Computed properties of Cd4Mg3ZnS2Te6 (Cm)

This crystal was modelled from Cd2Zn2STe3 (P3m1; itself made from ZnTe by substitution) by replacing 75% of the Zn by Mg in an ordered pattern.

Structure relaxed by r2SCAN in the program VASP. Also run on that structure: the hybrid HSE06 (VASP). Relaxed separately: PBEsol (VASP).

Computing times, on virtual CPUs of a shared Intel Xeon server
Method | k-points | One run
r2SCAN (VASP) | 6×6×6 | not given
r2SCAN (GPAW) | 6×6×6 | 69 min on 8 CPUs
PBEsol (VASP) | 6×6×6 | not given
HSE06 (VASP) | 3×3×3 | not given
One run is the wall time to compute the 16-atom cell from scratch, at fixed geometry with those k-points, plus any analysis of its bands, orbitals and charges, which differs between methods.

Spin-orbit coupling is left out of the properties listed below, though the crystal holds Te. The formation energy's elemental references include the S8 molecule.

The crystal is monoclinic (Cm). Its primitive cell in fractional coordinates:
a, b, c = 4.431, 7.689, 15.219 Å; α, β, γ = 104.65°, 81.63°, 90°
S 0.4747 0.5248 0.0506
S 0.9736 0.0268 0.0528
Mg 0.4924 0.1724 0.0152
Mg 0.992 0.6766 0.016
Mg 0.6203 0.3792 0.7594
Zn 0.1193 0.8796 0.7614
Cd 0.7508 0.9118 0.4984
Cd 0.2517 0.4193 0.4967
Cd 0.3872 0.6138 0.2256
Cd 0.886 0.1139 0.2281
Te 0.5894 0.0672 0.8212
Te 0.0881 0.588 0.8237
Te 0.2114 0.7886 0.5772
Te 0.7159 0.2836 0.5681
Te 0.8484 0.8176 0.3033
Te 0.3488 0.3201 0.3023

Property | r2SCAN | HSE06 | PBEsol
Band gap (eV) | 1.46 | 1.78 | 0.93
Formation energy (eV/atom) | −0.815 | n/a | −0.623
Volume per atom (Å³) | 31.00 | n/a | 30.34
Harmonic-mean electron mass (m_e) | 0.160 | n/a | 0.121

In r2SCAN the gap is direct in this ordered cell; the valence edge is mainly Te p.

At 0 K, the machine-learned potential PET-OMat-S finds no imaginary vibration in a supercell of 32 atoms. Its r2SCAN energy of mixing from Cd2Zn2STe3 and Cd2Mg2STe3 in the P3m1 structure is −20 meV/atom.